Crystal record: Fe4CoNiB4 (C2/m)

Fe4CoNiB4 was modelled from Fe2NiB2 (Cmmm) by replacing 50% of the Ni by Co in an ordered pattern.

r2SCAN: meta-GGA DFT (our DFT code), gave the structure
HSE06: hybrid DFT (our DFT code), relaxed for itself
PBEsol: plane-wave DFT (our DFT code), relaxed for itself

Computing times, on virtual CPUs of a shared Intel Xeon server
Method | k-points | One run
r2SCAN (our DFT code) | 8×8×6 | 2.6 min on 2 CPUs
PBEsol (our DFT code) | 8×8×6 | 2.7 min on 1 CPU
MGGAC (VASP) | 8×8×6 | not given
r2SCAN+rVV10 (our DFT code) | 8×8×6 | 3.1 min on 1 CPU
HSE03 (our DFT code) | 8×8×6 | 2.3 min on 12 CPUs
HSE06 (our DFT code) | 8×8×6 | 2.5 min on 12 CPUs
PBEsol+DMFT (w2dynamics) | 8×8×6 | not given
One run is the wall time to compute the 10-atom cell from scratch, at fixed geometry with those k-points, plus any analysis of its bands, orbitals and charges, which differs between methods. DMFT's k-points and times are for primitive cells, which can have fewer atoms, and one run covers its bands and all the iterations of its loop.

r2SCAN tends to overstate a metal's moments. HSE06 tends to make a metal's bands too wide and its moments too large, so a GGA is often nearer to measurement. Bulk Fe4CoNiB4 was computed with parallel spins. At its relaxed geometry under PBEsol, the lower of two antiparallel starts ends about 30 meV per magnetic atom higher, and no other order was tried. That test may not hold for r2SCAN, which finds much larger moments.

data_Fe4CoNiB4
_symmetry_space_group_name_H-M 'C2/m'
_symmetry_Int_Tables_number 12
_cell_length_a 5.799
_cell_length_b 5.823
_cell_length_c 5.443
_cell_angle_alpha 90
_cell_angle_beta 105.4
_cell_angle_gamma 90
loop_
_atom_site_label
_atom_site_fract_x
_atom_site_fract_y
_atom_site_fract_z
B1 0.103 0 0.4073
B2 0.599 0 0.4004
Fe1 0.3211 0.2499 0.285
Co1 0 0 0
Ni1 0 0.5 0

Property | Method and value
Formation energy (eV/atom) | r2SCAN gives −0.179, HSE06 gives −0.160, PBEsol gives −0.292
Spin moment per atom (μB) | r2SCAN gives 1.18, HSE06 gives 1.38, PBEsol gives 0.73
Volume per atom (Å³) | r2SCAN gives 8.86, HSE06 gives 9.17, PBEsol gives 8.42
Bulk modulus (GPa) | PBEsol gives 263

It has no band gap in r2SCAN. It has none in HSE03 or HSE06 either. Dynamical mean-field theory (PBEsol+DMFT in w2dynamics; U = 7.3 eV and J = 0.88 eV on Co d; U = 6.6 eV and J = 0.82 eV on Fe d; U = 8.5 eV and J = 0.93 eV on Ni d) describes the paramagnet at 600 K. Such results depend on U and J. The paramagnet is a metal whose quasiparticles are damped, so its mass enhancement is rough. It has a mass enhancement of 3.4 and unscreened d moments of up to 1.2 μB.

At 0 K, r2SCAN finds no imaginary vibration at the zone centre, though PBEsol finds it unstable, with imaginary vibration at the zone centre (down to 104i cm⁻¹).